Relaxed structures: Hf4Co7Ge6

Biaxial strain was applied to Hf4Co7Ge6 in the (110) plane. Positive strain is tensile. Indices refer to the conventional cell of the ordered crystal (Im-3m). The atoms and the rest of the lattice relaxed, so that the only stress is the imposed one.

Hf4Co7Ge6 (Im-3m), -2.4% biaxial strain in the (110) plane, relaxed in PBEsol:
{"group": "Fmmm", "cell": {"a": 7.561, "b": 10.692, "c": 11.137}, "sites": [["Co", "4a", 0, 0, 0], ["Co", "8f", 0.25, 0.25, 0.25], ["Co", "16m", 0, 0.1246, 0.3744], ["Ge", "8g", 0.1836, 0, 0.5], ["Ge", "16m", 0, 0.1585, 0.1582], ["Hf", "8d", 0.25, 0, 0.25], ["Hf", "8e", 0.25, 0.25, 0]]}

Hf4Co7Ge6 (Im-3m), -1.2% biaxial strain in the (110) plane, relaxed in PBEsol:
{"group": "Fmmm", "cell": {"a": 7.654, "b": 10.824, "c": 11.042}, "sites": [["Co", "4a", 0, 0, 0], ["Co", "8f", 0.25, 0.25, 0.25], ["Co", "16m", 0, 0.1248, 0.3747], ["Ge", "8g", 0.1831, 0, 0.5], ["Ge", "16m", 0, 0.1587, 0.1586], ["Hf", "8d", 0.25, 0, 0.25], ["Hf", "8e", 0.25, 0.25, 0]]}

Hf4Co7Ge6 (Im-3m), +1.2% biaxial strain in the (110) plane, relaxed in PBEsol:
{"group": "Fmmm", "cell": {"a": 7.84, "b": 10.877, "c": 11.087}, "sites": [["Co", "4a", 0, 0, 0], ["Co", "8f", 0.25, 0.25, 0.25], ["Co", "16m", 0, 0.1248, 0.3748], ["Ge", "8g", 0.1812, 0, 0.5], ["Ge", "16m", 0, 0.159, 0.159], ["Hf", "8d", 0.25, 0, 0.25], ["Hf", "8e", 0.25, 0.25, 0]]}

Hf4Co7Ge6 (Im-3m), +2.4% biaxial strain in the (110) plane, relaxed in PBEsol:
{"group": "Fmmm", "cell": {"a": 7.933, "b": 10.804, "c": 11.218}, "sites": [["Co", "4a", 0, 0, 0], ["Co", "8f", 0.25, 0.25, 0.25], ["Co", "16m", 0, 0.1246, 0.3745], ["Ge", "8g", 0.1799, 0, 0.5], ["Ge", "16m", 0, 0.159, 0.1592], ["Hf", "8d", 0.25, 0, 0.25], ["Hf", "8e", 0.25, 0.25, 0]]}

Hf4Co7Ge6 (Im-3m), +2.4% biaxial strain in the (110) plane, other dimensions held, relaxed in PBEsol:
{"group": "Fmmm", "cell": {"a": 7.933, "b": 10.955, "c": 11.218}, "sites": [["Co", "4a", 0, 0, 0], ["Co", "8f", 0.25, 0.25, 0.25], ["Co", "16m", 0, 0.1247, 0.3747], ["Ge", "8g", 0.1798, 0, 0.5], ["Ge", "16m", 0, 0.1595, 0.1595], ["Hf", "8d", 0.25, 0, 0.25], ["Hf", "8e", 0.25, 0.25, 0]]}
